Relaxed structures: TaV2C

In TaV2C, every Ta atom was replaced by Zr, Mo, Hf or W. Each began in the structure of TaV2C, and the atoms and the lattice relaxed within its symmetry.

TaV2C (Cmcm), relaxed in PBEsol (GPAW):
{"group": "Cmcm", "cell": {"a": 3.068, "b": 8.785, "c": 6.911}, "sites": [["C", "4c", 0, 0.242, 0.25], ["Ta", "4c", 0, 0.045, 0.75], ["V", "8f", 0, 0.3442, 0.5568]]}

HfV2C (Cmcm), relaxed in PBEsol (GPAW):
{"group": "Cmcm", "cell": {"a": 3.148, "b": 9.071, "c": 6.945}, "sites": [["C", "4c", 0, 0.2387, 0.25], ["Hf", "4c", 0, 0.0462, 0.75], ["V", "8f", 0, 0.3405, 0.5593]]}

ZrV2C (Cmcm), held on the lattice of TaV2C, relaxed in r2SCAN (VASP):
{"group": "Cmcm", "cell": {"a": 3.081, "b": 8.845, "c": 6.947}, "sites": [["C", "4c", 0, 0.2377, 0.25], ["V", "8f", 0, 0.3408, 0.5583], ["Zr", "4c", 0, 0.0445, 0.75]]}

ZrV2C (Cmcm), held on the lattice of TaV2C, relaxed in PBEsol (GPAW):
{"group": "Cmcm", "cell": {"a": 3.068, "b": 8.785, "c": 6.911}, "sites": [["C", "4c", 0, 0.2379, 0.25], ["V", "8f", 0, 0.3414, 0.5581], ["Zr", "4c", 0, 0.0445, 0.75]]}
